Relaxed structures: IrCu2Al

Hydrostatic pressure was applied to IrCu2Al. The atoms and the lattice relaxed at each pressure.

IrCu2Al (R3m), at 2.5 GPa, relaxed in r2SCAN (VASP):
{"group": "R3m", "cell": {"a": 4.104, "c": 20.744}, "sites": [["Al", "3a", 0, 0, 0.5038], ["Al", "3a", 0, 0, 0.9957], ["Cu", "3a", 0, 0, 0.1196], ["Cu", "3a", 0, 0, 0.6341], ["Cu", "3a", 0, 0, 0.755], ["Cu", "3a", 0, 0, 0.8703], ["Ir", "3a", 0, 0, 0.2451], ["Ir", "3a", 0, 0, 0.3763]]}

IrCu2Al (R3m), at 2.5 GPa, relaxed in PBEsol (VASP):
{"group": "R3m", "cell": {"a": 4.095, "c": 20.668}, "sites": [["Al", "3a", 0, 0, 0.0047], ["Al", "3a", 0, 0, 0.4959], ["Cu", "3a", 0, 0, 0.1297], ["Cu", "3a", 0, 0, 0.2452], ["Cu", "3a", 0, 0, 0.3657], ["Cu", "3a", 0, 0, 0.8805], ["Ir", "3a", 0, 0, 0.6236], ["Ir", "3a", 0, 0, 0.7547]]}

IrCu2Al (R3m), at 5 GPa, relaxed in r2SCAN (VASP):
{"group": "R3m", "cell": {"a": 4.089, "c": 20.658}, "sites": [["Al", "3a", 0, 0, 0.5039], ["Al", "3a", 0, 0, 0.9955], ["Cu", "3a", 0, 0, 0.1195], ["Cu", "3a", 0, 0, 0.6342], ["Cu", "3a", 0, 0, 0.7551], ["Cu", "3a", 0, 0, 0.8702], ["Ir", "3a", 0, 0, 0.2452], ["Ir", "3a", 0, 0, 0.3765]]}

IrCu2Al (R3m), at 5 GPa, relaxed in PBEsol (VASP):
{"group": "R3m", "cell": {"a": 4.08, "c": 20.583}, "sites": [["Al", "3a", 0, 0, 0.5042], ["Al", "3a", 0, 0, 0.9951], ["Cu", "3a", 0, 0, 0.1194], ["Cu", "3a", 0, 0, 0.6344], ["Cu", "3a", 0, 0, 0.7548], ["Cu", "3a", 0, 0, 0.8702], ["Ir", "3a", 0, 0, 0.2453], ["Ir", "3a", 0, 0, 0.3766]]}

IrCu2Al (R3m), at 7.5 GPa, relaxed in r2SCAN (VASP):
{"group": "R3m", "cell": {"a": 4.074, "c": 20.577}, "sites": [["Al", "3a", 0, 0, 0.504], ["Al", "3a", 0, 0, 0.9953], ["Cu", "3a", 0, 0, 0.1195], ["Cu", "3a", 0, 0, 0.6343], ["Cu", "3a", 0, 0, 0.7551], ["Cu", "3a", 0, 0, 0.8701], ["Ir", "3a", 0, 0, 0.2452], ["Ir", "3a", 0, 0, 0.3766]]}

IrCu2Al (R3m), at 7.5 GPa, relaxed in PBEsol (VASP):
{"group": "R3m", "cell": {"a": 4.066, "c": 20.504}, "sites": [["Al", "3a", 0, 0, 0.5043], ["Al", "3a", 0, 0, 0.9949], ["Cu", "3a", 0, 0, 0.1193], ["Cu", "3a", 0, 0, 0.6345], ["Cu", "3a", 0, 0, 0.7549], ["Cu", "3a", 0, 0, 0.8701], ["Ir", "3a", 0, 0, 0.2453], ["Ir", "3a", 0, 0, 0.3767]]}
